Relaxed structures: W2MoN3

Biaxial strain was applied to W2MoN3 in the (0001) plane. Positive strain is tensile. The atoms and the rest of the lattice relaxed, so that the only stress is the imposed one.

W2MoN3 (P-6m2), -2% biaxial strain in the (0001) plane, relaxed in PBEsol:
{"group": "P-6m2", "cell": {"a": 2.787, "c": 8.709}, "sites": [["Mo", "1b", 0, 0, 0.5], ["N", "1e", "2/3", "1/3", 0], ["N", "2i", "2/3", "1/3", 0.326], ["W", "2g", 0, 0, 0.1667]]}

W2MoN3 (P-6m2), -1% biaxial strain in the (0001) plane, relaxed in PBEsol:
{"group": "P-6m2", "cell": {"a": 2.816, "c": 8.646}, "sites": [["Mo", "1b", 0, 0, 0.5], ["N", "1e", "2/3", "1/3", 0], ["N", "2i", "2/3", "1/3", 0.3259], ["W", "2g", 0, 0, 0.1668]]}

W2MoN3 (P-6m2), +1% biaxial strain in the (0001) plane, relaxed in PBEsol:
{"group": "P-6m2", "cell": {"a": 2.872, "c": 8.531}, "sites": [["Mo", "1b", 0, 0, 0.5], ["N", "1e", "2/3", "1/3", 0], ["N", "2i", "2/3", "1/3", 0.3261], ["W", "2g", 0, 0, 0.1672]]}

W2MoN3 (P-6m2), +2% biaxial strain in the (0001) plane, relaxed in PBEsol:
{"group": "P-6m2", "cell": {"a": 2.901, "c": 8.474}, "sites": [["Mo", "1b", 0, 0, 0.5], ["N", "1e", "2/3", "1/3", 0], ["N", "2i", "2/3", "1/3", 0.3263], ["W", "2g", 0, 0, 0.1674]]}

W2MoN3 (P-6m2), +2% biaxial strain in the (0001) plane, other dimensions held, relaxed in PBEsol:
{"group": "P-6m2", "cell": {"a": 2.901, "c": 8.59}, "sites": [["Mo", "1b", 0, 0, 0.5], ["N", "1e", "2/3", "1/3", 0], ["N", "2i", "2/3", "1/3", 0.3245], ["W", "2g", 0, 0, 0.167]]}
